Orthorhombic HfRh5 from first principles

This crystal was modelled from TiRh5 (Cmmm) by replacing Ti by Hf.

Method
We optimised the atoms and lattice with plane-wave r2SCAN in VASP, keeping the symmetry. We then ran RPA@r2SCAN (VASP) and M11-L (VASP) on the result. For comparison we relaxed it with the machine-learned potential MACE-MPA-0.

Computing times, on virtual CPUs of a shared Intel Xeon server
Method | k-points | One run
r2SCAN (VASP) | 10×10×9 | not given
r2SCAN (GPAW) | 10×10×9 | 5.6 min on 8 CPUs
M11-L (VASP) | 10×10×9 | not given
LAK (VASP) | 10×10×9 | not given
RPA@r2SCAN (VASP) | n/a | not given
MACE-MPA-0 | n/a | under 1 s on 1 CPU
One run is the wall time to compute the 6-atom cell from scratch, at fixed geometry with those k-points, plus any analysis of its bands, orbitals and charges, which differs between methods. The RPA's time for a cell covers about twenty starts of its program, on the primitive cell and several k-meshes, which count as one run.

The RPA's numerical error is about 5 meV per atom in a crystal with a clear gap and 15 in one without, or at times three times that, so it doesn't resolve smaller differences. M11-L is a meta-GGA of the Minnesota family, with one local exchange at short range and another at long range. The density of states is a broadened average over interpolated bands, and can be 20% or more from the value at the Fermi level itself.

Structure
The crystal is orthorhombic (Cmmm). Its primitive cell in extended XYZ format, in Å:
6
Lattice="1.9328 -5.8725 0 1.9328 5.8725 0 0 0 3.8703" pbc="T T T"
Hf 0 0 0
Rh 1.933 0 1.935
Rh 1.933 -1.966 0
Rh 1.933 1.966 0
Rh 1.933 -3.861 1.935
Rh 1.933 3.861 1.935

Properties
Property | Method and value
Formation energy (eV/atom) | r2SCAN gives −0.506, RPA@r2SCAN gives −0.462, MACE-MPA-0 gives −0.468
Volume per atom (Å³) | r2SCAN gives 14.64, MACE-MPA-0 gives 14.94
Bulk modulus (GPa) | MACE-MPA-0 gives 226
Density of states at E_F (states/eV per atom) | r2SCAN gives 1.06, M11-L gives 0.86

It has no band gap in r2SCAN, and the states at the Fermi level are mainly Rh d.

Stability
At 0 K, MACE-MPA-0 finds no imaginary vibration in a supercell of 48 atoms.